Relaxed structures from a DFT study of InGaZnO4 (R3m) with Zr on 11.1% of the Ga sites (1.4×10²¹ cm⁻³); crystal with Ga and Zn in separate layers, periodic array of neutral dopants, at the undoped r2SCAN lattice

They can include metastable forms, forms that only their symmetry keeps from distorting, and reference structures, such as a clean host or a free molecule. Many lattices were held, and may come from another functional.

A doped cell (8 Ga, 9 In, 36 O, 9 Zn and 1 Zr atoms), relaxed in r2SCAN on the undoped crystal's lattice:
63
Lattice="-4.966 8.6013 0 9.932 0 0 4.966 -0.9557 -8.5883" pbc="T T T"
O 8.277 6.685 -8.165
O 4.971 0.955 -8.025
O 8.277 0.964 -8.03
O 11.582 0.955 -8.025
O 3.31 3.821 -8.038
O 6.63 3.821 -8.028
O 9.924 3.821 -8.028
O 1.648 6.692 -8.03
O 4.973 6.692 -8.03
Ga 4.981 1.004 -6.056
Ga 8.277 0.959 -6.064
Ga 11.572 1.004 -6.056
O 3.311 1.911 -6.092
O 6.628 1.909 -6.068
O 9.925 1.909 -6.067
Ga 3.311 3.819 -6.066
Ga 6.592 3.786 -6.059
Ga 9.961 3.786 -6.059
O 8.277 4.702 -6.082
O 1.655 4.776 -6.087
O 4.966 4.776 -6.086
Ga 1.702 6.679 -6.059
Ga 4.919 6.679 -6.059
Zr 8.277 6.688 -6.092
O 0.065 7.684 -6.08
O 3.311 7.655 -6.083
O 6.557 7.684 -6.081
O 1.666 0.942 -4.112
O 4.956 0.942 -4.112
O 8.277 0.955 -4.119
O -0.017 3.839 -4.11
O 3.311 3.816 -4.122
O 6.639 3.839 -4.111
O 1.639 6.693 -4.116
O 4.982 6.693 -4.116
O -1.655 6.682 -4.028
In 6.621 1.916 -3.056
In 9.932 1.916 -3.056
In 1.652 4.774 -3.054
In 4.969 4.774 -3.054
In 3.311 7.645 -3.055
In 3.311 1.912 -3.034
In 0.013 7.653 -2.977
In 6.609 7.653 -2.978
In 8.277 4.758 -2.948
O 3.311 0.008 -1.96
O 6.633 0.012 -1.999
O 9.921 0.012 -1.999
O 8.277 2.841 -1.966
O 1.651 2.867 -1.988
O 4.971 2.867 -1.988
O 0.017 5.731 -1.961
O 3.311 5.73 -2.019
O 6.605 5.731 -1.961
Zn 0.046 0.035 -0.068
Zn 6.575 0.035 -0.068
Zn 3.311 5.671 -0.088
Zn 3.311 0.01 0
Zn 1.658 2.867 -0.029
Zn 4.964 2.867 -0.03
Zn 8.277 2.862 -0.004
Zn 0.004 5.729 0.001
Zn 6.617 5.729 0.001
